Tetragonal CdPbP2 from first principles

This crystal was built from CdSnP2 (I-42d) by rearranging the Cd and Sn atoms into a pattern of space group P-4m2, then replacing Sn by Pb.

How was it computed?
r2SCAN: meta-GGA DFT (VASP), gave the structure
PBEsol: plane-wave DFT (VASP), relaxed for itself
SevenNet-l3i5: machine-learned potential, relaxed for itself
mTASK: meta-GGA DFT (VASP), at the r2SCAN geometry

Computing times, on virtual CPUs of a shared Intel Xeon server
Method | k-points | One run
r2SCAN (VASP) | 9×9×6 | 2.3 min on 1 CPU
PBEsol (VASP) | 9×9×6 | 89 s on 1 CPU
rSCAN (VASP) | 9×9×6 | 2.6 min on 1 CPU
mTASK (VASP) | 9×9×6 | 2 min on 1 CPU
HSE06 (VASP) | 8×8×6 | 7.2 min on 16 CPUs
SevenNet-l3i5 | n/a | under 1 s on 1 CPU
One run is the wall time to compute the 4-atom cell from scratch, at fixed geometry with those k-points, plus any analysis of its bands, orbitals and charges, which differs between methods. HSE06 (VASP) takes its exact exchange from every second k-point along each axis.

The formation energy's elemental references include orthorhombic P. Optical values are for the mean permittivity over polarisations, from direct transitions, broadened by 0.1 eV or more, and lack excitons, local fields and phonons. They have a k-mesh of their own (22×22×16), which can leave them a few per cent off. In tests on known crystals, the index and extinction at 193 nm were typically 0.1 off, and at times 0.6. mTASK is a more strongly nonlocal form of the meta-GGA TASK, made for the gaps of low-dimensional materials. The density of states is a broadened average over interpolated bands, and can be 20% or more from the value at the Fermi level itself.

What does the calculation predict?
Formation energy (eV/atom): r2SCAN gives 0.028, PBEsol gives 0.131, SevenNet-l3i5 gives 0.093
Volume per atom (Å³): r2SCAN gives 27.07, PBEsol gives 26.55, SevenNet-l3i5 gives 28.44
Reflectance at 589 nm (%): r2SCAN gives 32.3, PBEsol gives 33.9, mTASK gives 31.1
Refractive index at 589 nm: r2SCAN gives 3.09, PBEsol gives 3.23, mTASK gives 2.90
Extinction coefficient at 193 nm: r2SCAN gives 2.27, PBEsol gives 2.34, mTASK gives 2.00
Bulk modulus (GPa): PBEsol gives 57, SevenNet-l3i5 gives 49
Density of states at E_F (states/eV per atom): r2SCAN gives 0.07, PBEsol gives 0.10, mTASK gives 0.03

It has no band gap in r2SCAN, and the states at the Fermi level are mainly P p. It has none in HSE06 either.

What is known of its stability?
At 0 K, PBEsol finds no imaginary vibration at the zone centre. In r2SCAN it is unstable against its elements.

Where are the atoms?
Tetragonal, P-4m2 (No. 115), with a = 4.245 Å, c = 6.010 Å
P 2g (1/2, 0, 0.261)
Cd 1d (0, 0, 1/2)
Pb 1b (1/2, 1/2, 0)